Relaxed structures: Al2NP

Biaxial strain was applied to Al2NP in the (0001) plane. Positive strain is tensile. Indices refer to the conventional cell of the ordered crystal (R3m). The atoms and the rest of the lattice relaxed, so that the only stress is the imposed one.

Al2NP (R3m), -2% biaxial strain in the (0001) plane, relaxed in PBE+D3(BJ) (VASP):
{"group": "Cm", "cell": {"a": 5.847, "b": 3.375, "c": 6.16, "beta": 108.41}, "sites": [["Al", "2a", 0.4259, 0, 0.4431], ["Al", "2a", 0.4548, 0.5, 0.029], ["N", "2a", 0.0628, 0, 0.3536], ["P", "2a", 0.0592, 0.5, 0.8419]]}

Al2NP (R3m), -1% biaxial strain in the (0001) plane, relaxed in PBE+D3(BJ) (VASP):
{"group": "R3m", "cell": {"a": 3.41, "c": 17.447}, "sites": [["Al", "3a", 0, 0, 0.0458], ["Al", "3a", 0, 0, 0.5741], ["N", "3a", 0, 0, 0.937], ["P", "3a", 0, 0, 0.4404]]}

Al2NP (R3m), +1% biaxial strain in the (0001) plane, relaxed in PBE+D3(BJ) (VASP):
{"group": "R3m", "cell": {"a": 3.479, "c": 17.281}, "sites": [["Al", "3a", 0, 0, 0.4257], ["Al", "3a", 0, 0, 0.9532], ["N", "3a", 0, 0, 0.0631], ["P", "3a", 0, 0, 0.5608]]}

Al2NP (R3m), +2% biaxial strain in the (0001) plane, relaxed in PBE+D3(BJ) (VASP):
{"group": "R3m", "cell": {"a": 3.513, "c": 17.207}, "sites": [["Al", "3a", 0, 0, 0.4255], ["Al", "3a", 0, 0, 0.9528], ["N", "3a", 0, 0, 0.0631], ["P", "3a", 0, 0, 0.5613]]}

Al2NP (R3m), +2% biaxial strain in the (0001) plane, other dimensions held, relaxed in PBE+D3(BJ) (VASP):
{"group": "R3m", "cell": {"a": 3.513, "c": 17.354}, "sites": [["Al", "3a", 0, 0, 0.4258], ["Al", "3a", 0, 0, 0.9529], ["N", "3a", 0, 0, 0.0628], ["P", "3a", 0, 0, 0.5612]]}
